Computed properties of Fe3CdSn (R3m)

The starting structure is that of Fe3Sn2 (R-3m), with 1/2 of the Sn replaced by Cd in one ordered arrangement.

Method
Structure relaxed by PBE in the program VASP. Relaxed separately: the machine-learned potential PET-OMat-S.

Computing times, on virtual CPUs of a shared server
Method | k-points | One run
PBE (VASP) | 7×7×7 | 2.8 min on 6 CPUs
PET-OMat-S | n/a | under 1 s on 1 CPU
One run is the wall time to compute the 10-atom cell from scratch, at fixed geometry with those k-points, plus any analysis of its bands, orbitals and charges, which differs between methods.

The density of states is a broadened average over interpolated bands, and can be 20% or more from the value at the Fermi level itself. The spins were started parallel, and another order may lie lower. The k-mesh alone can make changes of about 3% in the density of states, so its trend here is hardly resolved.

Properties
Property | PBE | PET-OMat-S
Formation energy (eV/atom) | 0.153 | 0.135
Spin moment per atom (μB) | 1.29 | n/a
Volume per atom (Å³) | 16.12 | 16.00
Bulk modulus (GPa) | n/a | 89
Density of states at E_F (states/eV per atom) | 0.93 | n/a

It has no band gap in PBE, and the states at the Fermi level are mainly Fe d.

Stability
At 0 K, PET-OMat-S finds no imaginary vibration in a supercell of 80 atoms. In PBE it is unstable against its elements.

Structure
The crystal is trigonal (R3m). Its primitive cell in fractional coordinates:
a, b, c = 5.297, 5.297, 7.306 Å; α, β, γ = 111.26°, 111.26°, 60°
Fe 0.3888 0.8758 0.6535
Fe 0.8758 0.3888 0.6535
Fe 0.3888 0.3888 0.6535
Fe 0.6084 0.6084 0.3531
Fe 0.6084 0.1362 0.3531
Fe 0.1362 0.6084 0.3531
Cd 0.0911 0.0911 0.2732
Cd 0.3326 0.3326 0.9977
Sn 0.8982 0.8982 0.6945
Sn 0.6717 0.6717 0.0151